Relaxed structures: MoW3Se6Te2

A uniaxial stress strained a sheet of MoW3Se6Te2 in its plane, at right angles to a shortest lattice vector. Positive strain is tensile. The atoms and the rest of the lattice relaxed, so that the only stress is the imposed one.

A sheet of MoW3Se6Te2, relaxed in PBEsol (Quantum ESPRESSO):
12
Lattice="-0.0001 6.6423 0 -5.7578 -3.3117 0 0 0 16.5782" pbc="T T F"
Se -4.085 -0.42 6.512
Se -1.208 4.553 6.51
Se -1.206 1.242 6.554
Se -4.08 2.904 6.554
Mo -3.136 1.22 8.18
W -0.231 2.914 8.178
W -3.117 4.584 8.178
W -0.255 6.201 8.172
Se -4.084 -0.417 9.832
Se -1.205 4.559 9.83
Te -1.209 1.239 10.075
Te -4.081 2.9 10.075

A sheet of MoW3Se6Te2, relaxed in PBE (CP2K):
12
Lattice="-0.0013 6.7701 0 -5.8692 -3.3744 0 0 0 16.5782" pbc="T T F"
Se -4.168 -0.434 6.502
Se -1.222 1.265 6.549
Se -4.164 2.967 6.549
Se -1.232 4.642 6.506
Mo -3.198 1.243 8.182
W -0.233 2.969 8.177
W -3.18 4.674 8.177
W -0.261 6.322 8.174
Se -4.167 -0.431 9.837
Se -1.23 4.647 9.829
Te -1.228 1.264 10.085
Te -4.162 2.961 10.085

A sheet of MoW3Se6Te2, -1% uniaxial strain in its plane, at right angles to a shortest lattice vector, relaxed in PBEsol (Quantum ESPRESSO):
12
Lattice="-0.0002 6.654 0 -5.7001 -3.3174 0 0 0 16.5782" pbc="T T F"
Se -4.043 -0.42 6.507
Se -1.192 1.244 6.548
Se -4.037 2.909 6.548
Se -1.195 4.562 6.505
Mo -3.107 1.223 8.179
W -0.233 2.919 8.178
W -3.09 4.591 8.178
W -0.256 6.213 8.172
Se -4.041 -0.417 9.837
Se -1.192 4.568 9.835
Te -1.195 1.241 10.082
Te -4.038 2.905 10.081

A sheet of MoW3Se6Te2, -1% uniaxial strain in its plane, at right angles to a shortest lattice vector, relaxed in PBE (CP2K):
12
Lattice="-0.0014 6.7837 0 -5.8106 -3.3811 0 0 0 16.5782" pbc="T T F"
Se -4.125 -0.434 6.498
Se -1.209 1.268 6.543
Se -4.12 2.973 6.544
Se -1.218 4.652 6.502
Mo -3.168 1.246 8.181
W -0.236 2.975 8.177
W -3.152 4.683 8.177
W -0.261 6.335 8.174
Se -4.124 -0.431 9.842
Se -1.216 4.656 9.833
Te -1.215 1.266 10.09
Te -4.118 2.967 10.09

A sheet of MoW3Se6Te2, +1% uniaxial strain in its plane, at right angles to a shortest lattice vector, relaxed in PBEsol (Quantum ESPRESSO):
12
Lattice="0 6.631 0 -5.8154 -3.3062 0 0 0 16.5782" pbc="T T F"
Se -4.128 -0.42 6.517
Se -1.222 4.545 6.515
Se -1.22 1.24 6.56
Se -4.123 2.9 6.56
Mo -3.166 1.218 8.18
W -0.229 2.909 8.178
W -3.144 4.576 8.178
W -0.255 6.19 8.173
Se -4.126 -0.417 9.827
Se -1.218 4.551 9.825
Te -1.223 1.238 10.069
Te -4.123 2.896 10.069

A sheet of MoW3Se6Te2, +1% uniaxial strain in its plane, at right angles to a shortest lattice vector, relaxed in PBE (CP2K):
12
Lattice="-0.0011 6.7573 0 -5.9281 -3.3682 0 0 0 16.5782" pbc="T T F"
Se -4.212 -0.433 6.506
Se -1.246 4.633 6.51
Se -1.235 1.263 6.555
Se -4.208 2.962 6.555
Mo -3.228 1.24 8.182
W -0.232 2.964 8.177
W -3.208 4.665 8.177
W -0.261 6.309 8.175
Se -4.21 -0.431 9.832
Se -1.243 4.637 9.824
Te -1.242 1.262 10.079
Te -4.206 2.956 10.079

A sheet of MoW3Se6Te2, +2% uniaxial strain in its plane, at right angles to a shortest lattice vector, relaxed in PBEsol (Quantum ESPRESSO):
12
Lattice="0.0001 6.6208 0 -5.873 -3.3012 0 0 0 16.5782" pbc="T T F"
Se -4.17 -0.42 6.521
Se -1.235 4.538 6.519
Se -1.233 1.238 6.566
Se -4.166 2.896 6.566
Mo -3.196 1.215 8.18
W -0.227 2.905 8.178
W -3.171 4.569 8.178
W -0.255 6.181 8.173
Se -4.168 -0.417 9.822
Se -1.231 4.543 9.819
Te -1.237 1.236 10.063
Te -4.166 2.892 10.063

A sheet of MoW3Se6Te2, +2% uniaxial strain in its plane, at right angles to a shortest lattice vector, relaxed in PBE (CP2K):
12
Lattice="-0.001 6.7454 0 -5.9868 -3.3623 0 0 0 16.5782" pbc="T T F"
Se -4.255 -0.433 6.511
Se -1.26 4.625 6.515
Se -1.249 1.262 6.56
Se -4.252 2.957 6.56
Mo -3.258 1.238 8.182
W -0.23 2.96 8.177
W -3.236 4.657 8.177
W -0.261 6.298 8.175
Se -4.253 -0.431 9.828
Se -1.257 4.629 9.819
Te -1.256 1.261 10.073
Te -4.249 2.951 10.074

A sheet of MoW3Se6Te2, +2% uniaxial strain in its plane, at right angles to a shortest lattice vector, other dimensions held, relaxed in PBEsol (Quantum ESPRESSO):
12
Lattice="-0.0001 6.6421 0 -5.8729 -3.3116 0 0 0 16.5782" pbc="T T F"
Se -4.17 -0.421 6.523
Se -1.235 4.553 6.521
Se -1.232 1.242 6.568
Se -4.166 2.905 6.568
Mo -3.196 1.219 8.181
W -0.228 2.915 8.178
W -3.172 4.585 8.178
W -0.256 6.2 8.173
Se -4.168 -0.418 9.821
Se -1.231 4.558 9.818
Te -1.236 1.24 10.06
Te -4.166 2.901 10.061

A sheet of MoW3Se6Te2, +2% uniaxial strain in its plane, at right angles to a shortest lattice vector, other dimensions held, relaxed in PBE (CP2K):
12
Lattice="-0.0013 6.7702 0 -5.9867 -3.3744 0 0 0 16.5782" pbc="T T F"
Se -4.254 -0.435 6.513
Se -1.259 4.642 6.517
Se -1.248 1.266 6.563
Se -4.252 2.968 6.563
Mo -3.259 1.242 8.183
W -0.231 2.971 8.177
W -3.237 4.675 8.177
W -0.262 6.32 8.175
Se -4.252 -0.432 9.826
Se -1.256 4.646 9.818
Te -1.255 1.265 10.07
Te -4.249 2.962 10.071
